Relaxed structures: Ti2GaC

In Ti2GaC, one Ga atom in 8 was replaced by Si or Sn. All runs used one cell of 32 atoms, in which the atoms and the lattice relaxed.

Ti2GaC (P63/mmc), relaxed in r2SCAN+D3(BJ):
{"group": "P6_3/mmc", "cell": {"a": 3.052, "c": 13.275}, "sites": [["C", "2a", 0, 0, 0], ["Ga", "2c", "1/3", "2/3", 0.25], ["Ti", "4f", "1/3", "2/3", 0.586]]}

Ti2GaC (P63/mmc), relaxed in HSE12s:
{"group": "P6_3/mmc", "cell": {"a": 3.047, "c": 13.372}, "sites": [["C", "2a", 0, 0, 0], ["Ga", "2d", "1/3", "2/3", 0.75], ["Ti", "4f", "1/3", "2/3", 0.0844]]}

Ti2GaC (P63/mmc), relaxed in HSE06:
{"group": "P6_3/mmc", "cell": {"a": 3.052, "c": 13.383}, "sites": [["C", "2a", 0, 0, 0], ["Ga", "2c", "1/3", "2/3", 0.25], ["Ti", "4f", "1/3", "2/3", 0.5845]]}

Si substituting for Ga in Ti2GaC (P63/mmc), 1 in 8, relaxed in r2SCAN:
{"group": "P-6m2", "cell": {"a": 6.134, "c": 13.277}, "sites": [["C", "2h", "1/3", "2/3", 0.248], ["C", "6n", 0.3328, 0.1664, 0.2489], ["Ga", "1f", "2/3", "1/3", 0.5], ["Ga", "3j", 0.5031, 0.0061, 0], ["Ga", "3k", 0.1666, 0.3332, 0.5], ["Si", "1a", 0, 0, 0], ["Ti", "2g", 0, 0, 0.3346], ["Ti", "2i", "2/3", "1/3", 0.164], ["Ti", "6n", 0.0009, 0.5005, 0.3345], ["Ti", "6n", 0.1662, 0.3324, 0.1616]]}

Si substituting for Ga in Ti2GaC (P63/mmc), 1 in 8, relaxed in PBEsol:
{"group": "P-6m2", "cell": {"a": 6.086, "c": 13.215}, "sites": [["C", "2h", "1/3", "2/3", 0.2479], ["C", "6n", 0.3328, 0.1664, 0.2488], ["Ga", "1f", "2/3", "1/3", 0.5], ["Ga", "3j", 0.5025, 0.0051, 0], ["Ga", "3k", 0.1666, 0.3331, 0.5], ["Si", "1a", 0, 0, 0], ["Ti", "2g", 0, 0, 0.3345], ["Ti", "2i", "2/3", "1/3", 0.1639], ["Ti", "6n", 0.0009, 0.5005, 0.3342], ["Ti", "6n", 0.1661, 0.3322, 0.1617]]}

Si substituting for Ga in Ti2GaC (P63/mmc), 1 in 8, relaxed in r2SCAN+D3(BJ):
{"group": "P-6m2", "cell": {"a": 6.1, "c": 13.196}, "sites": [["C", "2h", "1/3", "2/3", 0.248], ["C", "6n", 0.3327, 0.1664, 0.2489], ["Ga", "1f", "2/3", "1/3", 0.5], ["Ga", "3j", 0.5031, 0.0061, 0], ["Ga", "3k", 0.1666, 0.3333, 0.5], ["Si", "1a", 0, 0, 0], ["Ti", "2g", 0, 0, 0.3352], ["Ti", "2i", "2/3", "1/3", 0.1635], ["Ti", "6n", 0.0009, 0.5005, 0.335], ["Ti", "6n", 0.1662, 0.3324, 0.1611]]}

Si substituting for Ga in Ti2GaC (P63/mmc), 1 in 8, relaxed in HSE12s:
{"group": "P-6m2", "cell": {"a": 6.09, "c": 13.267}, "sites": [["C", "2h", "1/3", "2/3", 0.248], ["C", "6n", 0.3328, 0.1664, 0.2487], ["Ga", "1f", "2/3", "1/3", 0.5], ["Ga", "3j", 0.5028, 0.0056, 0], ["Ga", "3k", 0.1666, 0.3332, 0.5], ["Si", "1a", 0, 0, 0], ["Ti", "2g", 0, 0, 0.3336], ["Ti", "2i", "2/3", "1/3", 0.1646], ["Ti", "6n", 0.0009, 0.5005, 0.3335], ["Ti", "6n", 0.1662, 0.3325, 0.1623]]}

Si substituting for Ga in Ti2GaC (P63/mmc), 1 in 8, relaxed in HSE06:
{"group": "P-6m2", "cell": {"a": 6.102, "c": 13.278}, "sites": [["C", "2h", "1/3", "2/3", 0.248], ["C", "6n", 0.3328, 0.1664, 0.2488], ["Ga", "1f", "2/3", "1/3", 0.5], ["Ga", "3j", 0.5028, 0.0056, 0], ["Ga", "3k", 0.1666, 0.3332, 0.5], ["Si", "1a", 0, 0, 0], ["Ti", "2g", 0, 0, 0.3338], ["Ti", "2i", "2/3", "1/3", 0.1645], ["Ti", "6n", 0.0009, 0.5005, 0.3336], ["Ti", "6n", 0.1662, 0.3324, 0.1622]]}

Sn substituting for Ga in Ti2GaC (P63/mmc), 1 in 8, relaxed in r2SCAN:
{"group": "P-6m2", "cell": {"a": 6.156, "c": 13.421}, "sites": [["C", "2h", "1/3", "2/3", 0.2529], ["C", "6n", 0.3337, 0.1669, 0.2512], ["Ga", "1f", "2/3", "1/3", 0.5], ["Ga", "3j", 0.0019, 0.501, 0], ["Ga", "3k", 0.1658, 0.3315, 0.5], ["Sn", "1a", 0, 0, 0], ["Ti", "2g", 0, 0, 0.3358], ["Ti", "2i", "2/3", "1/3", 0.1656], ["Ti", "6n", 0.1686, 0.3372, 0.1674], ["Ti", "6n", 0.5005, 0.0011, 0.3367]]}

Sn substituting for Ga in Ti2GaC (P63/mmc), 1 in 8, relaxed in PBEsol:
{"group": "P-6m2", "cell": {"a": 6.109, "c": 13.353}, "sites": [["C", "2h", "1/3", "2/3", 0.2529], ["C", "6n", 0.3337, 0.1669, 0.2512], ["Ga", "1f", "2/3", "1/3", 0.5], ["Ga", "3j", 0.0014, 0.5007, 0], ["Ga", "3k", 0.166, 0.3321, 0.5], ["Sn", "1a", 0, 0, 0], ["Ti", "2g", 0, 0, 0.3357], ["Ti", "2i", "2/3", "1/3", 0.1657], ["Ti", "6n", 0.1685, 0.337, 0.1674], ["Ti", "6n", 0.5005, 0.001, 0.3365]]}

Sn substituting for Ga in Ti2GaC (P63/mmc), 1 in 8, relaxed in r2SCAN+D3(BJ):
{"group": "P-6m2", "cell": {"a": 6.124, "c": 13.334}, "sites": [["C", "2h", "1/3", "2/3", 0.2532], ["C", "6n", 0.3337, 0.1669, 0.2513], ["Ga", "1f", "2/3", "1/3", 0.5], ["Ga", "3j", 0.0024, 0.5012, 0], ["Ga", "3k", 0.1657, 0.3314, 0.5], ["Sn", "1a", 0, 0, 0], ["Ti", "2g", 0, 0, 0.3365], ["Ti", "2i", "2/3", "1/3", 0.1651], ["Ti", "6n", 0.1687, 0.3373, 0.1671], ["Ti", "6n", 0.5006, 0.0011, 0.3374]]}

Sn substituting for Ga in Ti2GaC (P63/mmc), 1 in 8, relaxed in HSE12s:
{"group": "P-6m2", "cell": {"a": 6.114, "c": 13.405}, "sites": [["C", "2h", "1/3", "2/3", 0.2527], ["C", "6n", 0.3336, 0.1668, 0.2511], ["Ga", "1f", "2/3", "1/3", 0.5], ["Ga", "3j", 0.0006, 0.5003, 0], ["Ga", "3k", 0.1661, 0.3321, 0.5], ["Sn", "1a", 0, 0, 0], ["Ti", "2g", 0, 0, 0.335], ["Ti", "2i", "2/3", "1/3", 0.1664], ["Ti", "6n", 0.1685, 0.337, 0.1679], ["Ti", "6n", 0.5004, 0.0009, 0.3357]]}

Sn substituting for Ga in Ti2GaC (P63/mmc), 1 in 8, relaxed in HSE06:
{"group": "P-6m2", "cell": {"a": 6.125, "c": 13.415}, "sites": [["C", "2h", "1/3", "2/3", 0.2527], ["C", "6n", 0.3336, 0.1668, 0.2511], ["Ga", "1f", "2/3", "1/3", 0.5], ["Ga", "3j", 0.0007, 0.5003, 0], ["Ga", "3k", 0.1661, 0.3321, 0.5], ["Sn", "1a", 0, 0, 0], ["Ti", "2g", 0, 0, 0.3351], ["Ti", "2i", "2/3", "1/3", 0.1663], ["Ti", "6n", 0.1685, 0.337, 0.1679], ["Ti", "6n", 0.5005, 0.0009, 0.3358]]}
